Relaxed structures: In8Se

The outermost plane of In on both faces of a (100) film of In8Se was replaced by Al, Fe or Ga. The film has 18 atoms in its cell. They relaxed, at the in-plane lattice that an earlier step gave it.

A (100) film of In8Se, about 11 Å thick, relaxed in PBEsol:
18
Lattice="11.2829 0 0 0 3.5944 0 0 0 22.4505" pbc="T T F"
In 4.106 0 6.628
In 7.177 0 6.628
In 0 0 6.862
In 2.135 1.797 8.428
In 9.148 1.797 8.428
Se 5.641 1.797 8.466
In 0 0 10.139
In 3.878 0 10.344
In 7.404 0 10.344
In 1.763 1.797 12.107
In 9.52 1.797 12.107
In 5.641 1.797 12.312
Se 0 0 13.985
In 3.507 0 14.023
In 7.776 0 14.023
In 5.641 1.797 15.588
In 1.536 1.797 15.822
In 9.747 1.797 15.822

A (100) film of In8Se, about 11 Å thick, relaxed in r2SCAN:
18
Lattice="11.2829 0 0 0 3.5944 0 0 0 22.4505" pbc="T T F"
In 4.067 0 6.415
In 7.216 0 6.415
In 0 0 6.83
Se 5.641 1.797 8.197
In 2.162 1.797 8.455
In 9.121 1.797 8.455
In 0 0 10.127
In 3.925 0 10.346
In 7.358 0 10.346
In 1.716 1.797 12.105
In 9.567 1.797 12.105
In 5.641 1.797 12.323
In 3.479 0 13.995
In 7.804 0 13.995
Se 0 0 14.254
In 5.641 1.797 15.621
In 1.574 1.797 16.035
In 9.709 1.797 16.035

A (100) film of In8Se, about 11 Å thick, with Al for the outermost In, relaxed in PBEsol:
18
Lattice="11.2829 0 0 0 3.5944 0 0 0 22.1334" pbc="T T F"
In 0 0 6.699
Al 4.305 0 6.855
Al 6.978 0 6.855
In 2.231 1.797 8.016
In 9.052 1.797 8.016
Se 5.641 1.797 8.422
In 0 0 9.889
In 3.794 0 10.239
In 7.489 0 10.239
In 1.848 1.797 11.895
In 9.435 1.797 11.895
In 5.641 1.797 12.245
Se 0 0 13.711
In 3.411 0 14.117
In 7.872 0 14.117
Al 1.337 1.797 15.279
Al 9.946 1.797 15.279
In 5.641 1.797 15.434

A (100) film of In8Se, about 11 Å thick, with Al for the outermost In, relaxed in r2SCAN:
18
Lattice="11.2829 0 0 0 3.5944 0 0 0 22.1334" pbc="T T F"
Al 4.346 0 6.618
Al 6.937 0 6.618
In 0 0 6.997
In 2.333 1.797 7.733
In 8.95 1.797 7.733
Se 5.641 1.797 8.224
In 0 0 10.116
In 3.647 0 10.058
In 7.636 0 10.058
In 5.641 1.797 12.017
In 1.994 1.797 12.076
In 9.289 1.797 12.076
Se 0 0 13.909
In 3.308 0 14.4
In 7.975 0 14.4
In 5.641 1.797 15.137
Al 1.295 1.797 15.516
Al 9.988 1.797 15.516

A (100) film of In8Se, about 11 Å thick, with Fe for the outermost In, spin-polarized, relaxed in PBEsol:
18
Lattice="11.2829 0 0 0 3.5944 0 0 0 22.1334" pbc="T T F"
In 0 0 6.756
Se 5.641 1.797 6.757
Fe 4.489 0 7.883
Fe 6.794 0 7.883
In 2.383 1.797 8.26
In 8.899 1.797 8.26
In 0 0 9.766
In 4.002 0 10.453
In 7.281 0 10.453
In 1.64 1.797 11.681
In 9.643 1.797 11.681
In 5.641 1.797 12.368
In 3.258 0 13.874
In 8.025 0 13.874
Fe 1.152 1.797 14.251
Fe 10.131 1.797 14.251
Se 0 0 15.377
In 5.641 1.797 15.377

A (100) film of In8Se, about 11 Å thick, with Fe for the outermost In, spin-polarized, relaxed in r2SCAN (doubtful):
18
Lattice="11.2829 0 0 0 3.5944 0 0 0 22.1334" pbc="T T F"
In 0 0 6.629
Se 5.641 1.797 6.664
Fe 4.41 0 7.84
Fe 6.873 0 7.84
In 2.274 1.797 8.286
In 9.009 1.797 8.286
In 0 0 9.738
In 4 0 10.476
In 7.283 0 10.476
In 1.642 1.797 11.658
In 9.641 1.797 11.658
In 5.641 1.797 12.395
In 3.368 0 13.847
In 7.915 0 13.847
Fe 1.232 1.797 14.293
Fe 10.051 1.797 14.293
Se 0 0 15.469
In 5.641 1.797 15.504

A (100) film of In8Se, about 11 Å thick, with Ga for the outermost In, relaxed in PBEsol:
18
Lattice="11.2829 0 0 0 3.5944 0 0 0 22.1334" pbc="T T F"
In 0 0 6.707
Ga 4.293 0 6.728
Ga 6.99 0 6.728
In 2.238 1.797 8.12
In 9.045 1.797 8.12
Se 5.641 1.797 8.374
In 0 0 9.915
In 3.833 0 10.231
In 7.45 0 10.231
In 1.808 1.797 11.902
In 9.475 1.797 11.902
In 5.641 1.797 12.218
Se 0 0 13.759
In 3.403 0 14.013
In 7.879 0 14.013
Ga 1.349 1.797 15.405
In 5.641 1.797 15.426
Ga 9.934 1.797 15.405

A (100) film of In8Se, about 11 Å thick, with Ga for the outermost In, relaxed in r2SCAN:
18
Lattice="11.2829 0 0 0 3.5944 0 0 0 22.1334" pbc="T T F"
Ga 4.309 0 6.579
Ga 6.974 0 6.579
In 0 0 6.681
In 2.266 1.797 8.051
In 9.017 1.797 8.051
Se 5.641 1.797 8.228
In 0 0 9.911
In 3.827 0 10.212
In 7.456 0 10.212
In 1.815 1.797 11.922
In 9.468 1.797 11.922
In 5.641 1.797 12.222
Se 0 0 13.905
In 3.375 0 14.082
In 7.908 0 14.082
In 5.641 1.797 15.452
Ga 1.332 1.797 15.554
Ga 9.951 1.797 15.554
